Relaxed structures: Sc6Rh5Ge

Films of Sc6Rh5Ge with (001) faces were cut to different thicknesses. Each has the bulk's composition, and bare surfaces. Indices refer to the conventional cell of the ordered crystal (Immm). The in-plane lattice was held at the bulk's, and all atoms relaxed.

Sc6Rh5Ge (Immm), relaxed in PBEsol:
{"group": "Immm", "cell": {"a": 4.524, "b": 6.425, "c": 13.661}, "sites": [["Ge", "2c", 0, 0, 0.5], ["Rh", "2b", 0, 0.5, 0.5], ["Rh", "4i", 0, 0, 0.1669], ["Rh", "4j", 0, 0.5, 0.1675], ["Sc", "4g", 0, 0.2434, 0], ["Sc", "8l", 0, 0.2527, 0.3312]]}

Sc6Rh5Ge (Immm), relaxed in r2SCAN+rVV10:
{"group": "Immm", "cell": {"a": 4.546, "b": 6.449, "c": 13.729}, "sites": [["Ge", "2c", 0, 0, 0.5], ["Rh", "2b", 0, 0.5, 0.5], ["Rh", "4i", 0, 0, 0.1668], ["Rh", "4j", 0, 0.5, 0.1677], ["Sc", "4g", 0, 0.2437, 0], ["Sc", "8l", 0, 0.2526, 0.3313]]}

The (001) surface of Sc6Rh5Ge (Immm), 6.8 Å film, relaxed in r2SCAN:
12
Lattice="6.4705 0 0 0 4.5604 0 0 0 17.6118" pbc="T T F"
Sc 1.613 0 6.428
Sc 4.858 0 6.428
Rh 3.235 2.28 6.675
Rh 0 2.28 6.765
Ge 0 0 8.806
Rh 3.235 0 8.806
Sc 1.681 2.28 8.806
Sc 4.789 2.28 8.806
Rh 0 2.28 10.847
Rh 3.235 2.28 10.936
Sc 1.613 0 11.184
Sc 4.858 0 11.184

The (001) surface of Sc6Rh5Ge (Immm), 6.8 Å film, relaxed in PBEsol:
12
Lattice="6.4245 0 0 0 4.5242 0 0 0 17.6118" pbc="T T F"
Sc 1.606 0 6.448
Sc 4.819 0 6.448
Rh 3.212 2.262 6.691
Rh 0 2.262 6.781
Ge 0 0 8.806
Rh 3.212 0 8.806
Sc 1.669 2.262 8.806
Sc 4.755 2.262 8.806
Rh 0 2.262 10.831
Rh 3.212 2.262 10.921
Sc 1.606 0 11.164
Sc 4.819 0 11.164

The (001) surface of Sc6Rh5Ge (Immm), 6.8 Å film, relaxed in r2SCAN+rVV10:
12
Lattice="6.4479 0 0 0 4.5459 0 0 0 17.6118" pbc="T T F"
Sc 1.607 0 6.426
Sc 4.841 0 6.426
Rh 3.224 2.273 6.68
Rh 0 2.273 6.769
Ge 0 0 8.806
Rh 3.224 0 8.806
Sc 1.675 2.273 8.806
Sc 4.773 2.273 8.806
Rh 0 2.273 10.843
Rh 3.224 2.273 10.932
Sc 1.607 0 11.186
Sc 4.841 0 11.186

The (001) surface of Sc6Rh5Ge (Immm), 13.7 Å film, relaxed in r2SCAN:
24
Lattice="6.4705 0 0 0 4.5604 0 0 0 24.4424" pbc="T T F"
Sc 1.639 0 6.364
Sc 4.831 0 6.364
Rh 3.235 2.28 6.694
Rh 0 2.28 6.785
Ge 0 0 8.648
Rh 3.235 0 8.778
Sc 1.674 2.28 8.793
Sc 4.797 2.28 8.793
Sc 1.624 0 11.076
Sc 4.847 0 11.076
Rh 0 2.28 11.129
Rh 3.235 2.28 11.121
Rh 0 0 13.322
Rh 3.235 0 13.314
Sc 1.612 2.28 13.367
Sc 4.859 2.28 13.367
Sc 1.562 0 15.65
Sc 4.909 0 15.65
Rh 0 2.28 15.664
Ge 3.235 2.28 15.794
Rh 0 0 17.749
Rh 3.235 0 17.657
Sc 1.596 2.28 18.079
Sc 4.874 2.28 18.079

The (001) surface of Sc6Rh5Ge (Immm), 13.7 Å film, relaxed in PBEsol:
24
Lattice="6.4245 0 0 0 4.5242 0 0 0 24.4424" pbc="T T F"
Sc 1.632 0 6.409
Sc 4.793 0 6.409
Rh 3.212 2.262 6.743
Rh 0 2.262 6.838
Ge 0 0 8.665
Rh 3.212 0 8.799
Sc 1.661 2.262 8.83
Sc 4.763 2.262 8.83
Sc 1.61 0 11.083
Sc 4.814 0 11.083
Rh 0 2.262 11.141
Rh 3.212 2.262 11.135
Rh 0 0 13.307
Rh 3.212 0 13.301
Sc 1.602 2.262 13.359
Sc 4.823 2.262 13.359
Sc 1.551 0 15.612
Sc 4.873 0 15.612
Rh 0 2.262 15.643
Ge 3.212 2.262 15.777
Rh 3.212 0 17.605
Rh 0 0 17.7
Sc 1.581 2.262 18.033
Sc 4.844 2.262 18.033

The (001) surface of Sc6Rh5Ge (Immm), 13.7 Å film, relaxed in r2SCAN+rVV10:
24
Lattice="6.4479 0 0 0 4.5459 0 0 0 24.4424" pbc="T T F"
Sc 1.633 0 6.371
Sc 4.815 0 6.371
Rh 3.224 2.273 6.71
Rh 0 2.273 6.8
Ge 0 0 8.657
Rh 3.224 0 8.791
Sc 1.667 2.273 8.806
Sc 4.781 2.273 8.806
Sc 1.617 0 11.077
Sc 4.831 0 11.077
Rh 0 2.273 11.132
Rh 3.224 2.273 11.125
Rh 0 0 13.318
Rh 3.224 0 13.31
Sc 1.607 2.273 13.365
Sc 4.841 2.273 13.365
Sc 1.557 0 15.636
Sc 4.891 0 15.636
Rh 0 2.273 15.652
Ge 3.224 2.273 15.786
Rh 3.224 0 17.642
Rh 0 0 17.732
Sc 1.591 2.273 18.071
Sc 4.857 2.273 18.071

The (001) surface of Sc6Rh5Ge (Immm), 20.5 Å film, relaxed in r2SCAN:
36
Lattice="6.4705 0 0 0 4.5604 0 0 0 31.273" pbc="T T F"
Sc 1.638 0 6.334
Sc 4.832 0 6.334
Rh 3.235 2.28 6.664
Rh 0 2.28 6.755
Ge 0 0 8.613
Rh 3.235 0 8.749
Sc 1.674 2.28 8.762
Sc 4.797 2.28 8.762
Sc 1.622 0 11.047
Sc 4.848 0 11.047
Rh 0 2.28 11.097
Rh 3.235 2.28 11.091
Rh 0 0 13.336
Rh 3.235 0 13.328
Sc 1.6 2.28 13.309
Sc 4.87 2.28 13.309
Sc 1.576 0 15.636
Sc 4.895 0 15.636
Rh 0 2.28 15.636
Ge 3.235 2.28 15.636
Rh 0 0 17.937
Rh 3.235 0 17.945
Sc 1.6 2.28 17.964
Sc 4.87 2.28 17.964
Sc 1.622 0 20.226
Sc 4.848 0 20.226
Rh 0 2.28 20.176
Rh 3.235 2.28 20.181
Rh 3.235 0 22.524
Sc 1.674 2.28 22.511
Sc 4.797 2.28 22.511
Ge 0 0 22.66
Rh 0 2.28 24.518
Rh 3.235 2.28 24.609
Sc 1.638 0 24.939
Sc 4.832 0 24.939

The (001) surface of Sc6Rh5Ge (Immm), 20.5 Å film, relaxed in PBEsol:
36
Lattice="6.4245 0 0 0 4.5242 0 0 0 31.273" pbc="T T F"
Sc 1.631 0 6.408
Sc 4.793 0 6.408
Rh 3.212 2.262 6.741
Rh 0 2.262 6.835
Ge 0 0 8.662
Rh 3.212 0 8.8
Sc 1.662 2.262 8.828
Sc 4.763 2.262 8.828
Sc 1.61 0 11.085
Sc 4.815 0 11.085
Rh 0 2.262 11.136
Rh 3.212 2.262 11.136
Sc 1.588 2.262 13.331
Sc 4.836 2.262 13.331
Rh 0 0 13.355
Rh 3.212 0 13.351
Sc 1.564 0 15.636
Sc 4.86 0 15.636
Rh 0 2.262 15.636
Ge 3.212 2.262 15.636
Rh 0 0 17.918
Rh 3.212 0 17.922
Sc 1.588 2.262 17.942
Sc 4.836 2.262 17.942
Rh 0 2.262 20.137
Rh 3.212 2.262 20.137
Sc 1.61 0 20.188
Sc 4.815 0 20.188
Sc 1.662 2.262 22.445
Sc 4.763 2.262 22.445
Rh 3.212 0 22.473
Ge 0 0 22.611
Rh 0 2.262 24.438
Rh 3.212 2.262 24.532
Sc 1.631 0 24.865
Sc 4.793 0 24.865

The (001) surface of Sc6Rh5Ge (Immm), 20.5 Å film, relaxed in r2SCAN+rVV10:
36
Lattice="6.4479 0 0 0 4.5459 0 0 0 31.273" pbc="T T F"
Sc 1.633 0 6.352
Sc 4.815 0 6.352
Rh 3.224 2.273 6.692
Rh 0 2.273 6.781
Ge 0 0 8.633
Rh 3.224 0 8.773
Sc 1.667 2.273 8.787
Sc 4.781 2.273 8.787
Sc 1.616 0 11.061
Sc 4.832 0 11.061
Rh 0 2.273 11.111
Rh 3.224 2.273 11.107
Rh 0 0 13.344
Rh 3.224 0 13.337
Sc 1.595 2.273 13.319
Sc 4.853 2.273 13.319
Sc 1.572 0 15.636
Sc 4.876 0 15.636
Rh 0 2.273 15.636
Ge 3.224 2.273 15.636
Rh 0 0 17.929
Rh 3.224 0 17.936
Sc 1.595 2.273 17.954
Sc 4.853 2.273 17.954
Sc 1.616 0 20.212
Sc 4.832 0 20.212
Rh 0 2.273 20.162
Rh 3.224 2.273 20.166
Rh 3.224 0 22.5
Sc 1.667 2.273 22.486
Sc 4.781 2.273 22.486
Ge 0 0 22.64
Rh 0 2.273 24.492
Rh 3.224 2.273 24.581
Sc 1.633 0 24.921
Sc 4.815 0 24.921
